Relaxed structures: CrBr2

Biaxial strain was applied to CrBr2 in the (001) plane. Positive strain is tensile. The atoms and the rest of the lattice relaxed, so that the only stress is the imposed one.

CrBr2 (P-1), spin-polarized, relaxed in PBE+D3(BJ) (GPAW):
{"group": "P-1", "cell": {"a": 3.568, "b": 3.889, "c": 6.196, "alpha": 93.57, "beta": 90.65, "gamma": 116.19}, "sites": [["Br", "2i", 0.351, 0.7041, 0.7528], ["Cr", "1a", 0, 0, 0]]}

CrBr2 (P-1), -1% biaxial strain in the (001) plane, spin-polarized, relaxed in PBE+D3(BJ) (GPAW):
{"group": "P-1", "cell": {"a": 3.532, "b": 3.85, "c": 6.242, "alpha": 93.48, "beta": 90.67, "gamma": 116.19}, "sites": [["Br", "2i", 0.3509, 0.704, 0.7519], ["Cr", "1a", 0, 0, 0]]}

CrBr2 (P-1), -0.5% biaxial strain in the (001) plane, spin-polarized, relaxed in PBE+D3(BJ) (GPAW):
{"group": "P-1", "cell": {"a": 3.55, "b": 3.869, "c": 6.219, "alpha": 93.52, "beta": 90.66, "gamma": 116.19}, "sites": [["Br", "2i", 0.351, 0.7041, 0.7523], ["Cr", "1a", 0, 0, 0]]}

CrBr2 (P-1), +0.5% biaxial strain in the (001) plane, spin-polarized, relaxed in PBE+D3(BJ) (GPAW):
{"group": "P-1", "cell": {"a": 3.586, "b": 3.908, "c": 6.172, "alpha": 93.62, "beta": 90.65, "gamma": 116.19}, "sites": [["Br", "2i", 0.351, 0.7042, 0.7532], ["Cr", "1a", 0, 0, 0]]}

CrBr2 (P-1), +1% biaxial strain in the (001) plane, spin-polarized, relaxed in PBE+D3(BJ) (GPAW):
{"group": "P-1", "cell": {"a": 3.604, "b": 3.928, "c": 6.148, "alpha": 93.66, "beta": 90.64, "gamma": 116.19}, "sites": [["Br", "2i", 0.3511, 0.7043, 0.7536], ["Cr", "1a", 0, 0, 0]]}

CrBr2 (P-1), +1% biaxial strain in the (001) plane, other dimensions held, spin-polarized, relaxed in PBE+D3(BJ) (GPAW):
{"group": "P-1", "cell": {"a": 3.604, "b": 3.928, "c": 6.196, "alpha": 93.58, "beta": 90.72, "gamma": 116.19}, "sites": [["Br", "2i", 0.3512, 0.7056, 0.7549], ["Cr", "1a", 0, 0, 0]]}
